Computed properties of TiSnVS6 (P3m1)

This crystal was built from TiSnNbS6 (P3m1; itself made from SnS2 by substitution) by replacing Nb by V.

How was it computed?
Structure relaxed by r2SCAN+D3(BJ) in our DFT code. Relaxed separately: rVV10 (our DFT code) and the hybrid HSE06+D3(BJ) (our DFT code).

Computing times, on virtual CPUs of a shared AMD EPYC server
Method | k-points | One run
r2SCAN+D3(BJ) (our DFT code) | 11×11×2 | 86 s on 2 CPUs
rVV10 (our DFT code) | 11×11×2 | 94 s on 1 CPU
r2SCAN (our DFT code) | 11×11×2 | 66 s on 1 CPU
OFR2 (VASP) | 11×11×2 | not given
r2SCAN+SOC (VASP) | 11×11×2 | not given
HSE06+D3(BJ) (our DFT code) | 10×10×2 | 86 s on 8 CPUs
PBEsol+DMFT (w2dynamics) | 12×12×2 | not given
One run is the wall time to compute the 9-atom cell from scratch, at fixed geometry with those k-points, plus any analysis of its bands, orbitals and charges, which differs between methods. DMFT's k-points and times are for primitive cells, which can have fewer atoms, and one run covers its bands and all the iterations of its loop.

The formation energy's elemental references include the S8 molecule. HSE06+D3(BJ) (our DFT code): In tests on layered crystals, this functional made a layer's own lattice about 1% too small, and put the layers about 3% too close. Bulk TiSnVS6 was computed with parallel spins. At its relaxed geometry under rVV10, the lower of two antiparallel starts ends within 15 meV per magnetic atom, so the true order is left open.

Where are the atoms?
data_TiSnVS6
_symmetry_space_group_name_H-M 'P3m1'
_symmetry_Int_Tables_number 156
_cell_length_a 3.46
_cell_length_b 3.46
_cell_length_c 17.289
_cell_angle_alpha 90
_cell_angle_beta 90
_cell_angle_gamma 120
loop_
_atom_site_label
_atom_site_fract_x
_atom_site_fract_y
_atom_site_fract_z
S1 0.3333 0.6667 0.0901
S2 0.6667 0.3333 0.2608
S3 0.3333 0.6667 0.4157
S4 0.6667 0.3333 0.5802
S5 0.3333 0.6667 0.7401
S6 0.6667 0.3333 0.9131
Ti1 0 0 0.6601
V1 0 0 0.3383
Sn1 0 0 0.0016

What is known of its stability?
At 0 K, r2SCAN+D3(BJ) finds it unstable, with imaginary vibration at the zone centre (down to 133i cm⁻¹).

What does the calculation predict?
Property | r2SCAN+D3(BJ) | rVV10 | HSE06+D3(BJ)
Formation energy (eV/atom) | −1.041 | −0.915 | −1.056
Spin moment per atom (μB) | 0.11 | 0.11 | 0.11
Volume per atom (Å³) | 19.92 | 20.49 | 18.95
Highest TO phonon at Γ (cm⁻¹) | 398 | 366 | n/a

It has no band gap in r2SCAN+D3(BJ). Dynamical mean-field theory (PBEsol+DMFT in w2dynamics; U = 4.9 eV and J = 0.64 eV on V d; a static U of 3 eV on S p) describes the paramagnet at 600 K. Such results depend on U and J, and some true Mott insulators stay metals. The paramagnet is a Fermi liquid. It has a mass enhancement of 1.7 and unscreened d moments of up to 0.8 μB.